Relaxed structures: CuAlS2

In CuAlS2, one Al atom in 8 was replaced by P, Fe or Ni. All runs used one cell of 32 atoms, in which the atoms and the lattice relaxed.

P substituting for Al in CuAlS2 (I-42d), 1 in 8, relaxed in r2SCAN (VASP):
32
Lattice="5.3059 5.2442 -0.0376 -5.3228 5.2599 0.1255 -0.1556 -5.1659 10.5155" pbc="T T T"
Al -2.593 7.841 0.108
Cu -5.281 5.202 0.192
S 1.406 3.822 1.349
S -1.169 6.465 1.252
S -1.356 1.257 1.363
S -3.859 3.872 1.381
Al 2.621 5.219 2.647
P -2.759 5.462 2.556
Cu -0.14 2.681 2.726
Cu -0.042 7.907 2.663
S 3.947 3.958 3.95
S -1.52 4.127 3.855
S 1.288 6.522 3.957
S 1.026 1.504 4.243
Cu -2.767 2.778 5.268
Cu 2.542 2.755 5.334
Al -0.134 5.342 5.267
Al -0.188 0.109 5.369
S 3.922 1.355 6.521
S 1.162 -1.27 6.57
S 1.114 4.047 6.634
S -1.532 1.396 6.683
Cu 2.563 0.039 7.838
Al -0.104 -2.591 7.889
Al -0.162 2.695 7.92
Cu -2.846 0.085 8.019
S -1.44 -1.31 9.207
S 1.237 1.399 9.151
S -1.443 3.964 9.306
S -4.135 1.408 9.374
Cu 0.001 -0.017 10.463
Al 2.563 2.643 10.486

P substituting for Al in CuAlS2 (I-42d), 1 in 8, relaxed in PBEsol (GPAW):
32
Lattice="5.2409 5.2744 0.0113 -5.241 5.2745 0.1183 -0.1058 -5.1461 10.4893" pbc="T T T"
Al -2.576 7.882 0.146
Cu -5.185 5.193 0.167
S -3.86 3.767 1.315
S -1.264 1.264 1.358
S 1.357 3.89 1.381
S -1.221 6.496 1.365
P -2.843 5.423 2.573
Cu -0.114 2.705 2.738
Al 2.619 5.266 2.677
Cu -0.038 7.913 2.709
S -1.49 4.145 3.862
S 3.977 4.02 3.981
S 1.306 6.585 3.999
S 1.17 1.607 4.228
Cu -2.693 2.791 5.244
Al -0.084 0.167 5.331
Al -0.121 5.378 5.283
Cu 2.6 2.881 5.403
S 1.23 -1.244 6.543
S -1.456 1.439 6.639
S 3.884 1.406 6.562
S 1.169 4.122 6.668
Cu 2.572 0.053 7.848
Al -0.056 -2.557 7.865
Al -0.104 2.729 7.926
Cu -2.741 0.134 7.987
S -1.383 -1.259 9.188
S 1.245 1.371 9.155
S -1.368 4.025 9.312
S -4.018 1.434 9.35
Cu -0.032 0.047 10.507
Al 2.582 2.637 10.473

Fe substituting for Al in CuAlS2 (I-42d), 1 in 8, spin-polarized, relaxed in r2SCAN (VASP):
{"group": "I-4", "cell": {"a": 7.485, "c": 20.962}, "sites": [["Al", "2b", 0, 0, 0.5], ["Al", "2c", 0, 0.5, 0.25], ["Al", "2d", 0, 0.5, 0.75], ["Al", "8g", 0.2489, 0.7491, 0.8752], ["Cu", "4e", 0, 0, 0.2489], ["Cu", "4f", 0, 0.5, 0.5022], ["Cu", "8g", 0.2474, 0.7484, 0.6249], ["Fe", "2a", 0, 0, 0], ["S", "8g", 0.0029, 0.7519, 0.9365], ["S", "8g", 0.0036, 0.2544, 0.1871], ["S", "8g", 0.0039, 0.7532, 0.4377], ["S", "8g", 0.004, 0.2522, 0.6882]]}

Fe substituting for Al in CuAlS2 (I-42d), 1 in 8, spin-polarized, relaxed in PBEsol (GPAW):
{"group": "I-4", "cell": {"a": 7.448, "c": 20.94}, "sites": [["Al", "2b", 0, 0, 0.5], ["Al", "2c", 0, 0.5, 0.25], ["Al", "2d", 0, 0.5, 0.75], ["Al", "8g", 0.2474, 0.7496, 0.8756], ["Cu", "4e", 0, 0, 0.2491], ["Cu", "4f", 0, 0.5, 0.502], ["Cu", "8g", 0.2475, 0.749, 0.6249], ["Fe", "2a", 0, 0, 0], ["S", "8g", 0.0003, 0.2479, 0.9374], ["S", "8g", 0.001, 0.2518, 0.187], ["S", "8g", 0.0017, 0.7506, 0.4377], ["S", "8g", 0.0021, 0.2501, 0.688]]}

Ni substituting for Al in CuAlS2 (I-42d), 1 in 8, spin-polarized, relaxed in r2SCAN (VASP):
{"group": "I-4", "cell": {"a": 7.47, "c": 20.907}, "sites": [["Al", "2b", 0, 0, 0.5], ["Al", "2c", 0, 0.5, 0.25], ["Al", "2d", 0, 0.5, 0.75], ["Al", "8g", 0.2464, 0.7507, 0.8763], ["Cu", "4e", 0, 0, 0.2495], ["Cu", "4f", 0, 0.5, 0.5046], ["Cu", "8g", 0.2467, 0.2531, 0.8754], ["Ni", "2a", 0, 0, 0], ["S", "8g", 0.0009, 0.7564, 0.9378], ["S", "8g", 0.0033, 0.2538, 0.1872], ["S", "8g", 0.0038, 0.7521, 0.4379], ["S", "8g", 0.0047, 0.2526, 0.6876]]}

Ni substituting for Al in CuAlS2 (I-42d), 1 in 8, spin-polarized, relaxed in PBEsol (GPAW) (doubtful):
{"group": "I-4", "cell": {"a": 7.418, "c": 20.923}, "sites": [["Al", "2b", 0, 0, 0.5], ["Al", "2c", 0, 0.5, 0.25], ["Al", "2d", 0, 0.5, 0.75], ["Al", "8g", 0.2439, 0.7508, 0.8771], ["Cu", "4e", 0, 0, 0.2495], ["Cu", "4f", 0, 0.5, 0.5044], ["Cu", "8g", 0.2467, 0.7469, 0.6246], ["Ni", "2a", 0, 0, 0], ["S", "8g", 0.0006, 0.2511, 0.1869], ["S", "8g", 0.0013, 0.7492, 0.4379], ["S", "8g", 0.0031, 0.2503, 0.6874], ["S", "8g", 0.0036, 0.2426, 0.9395]]}
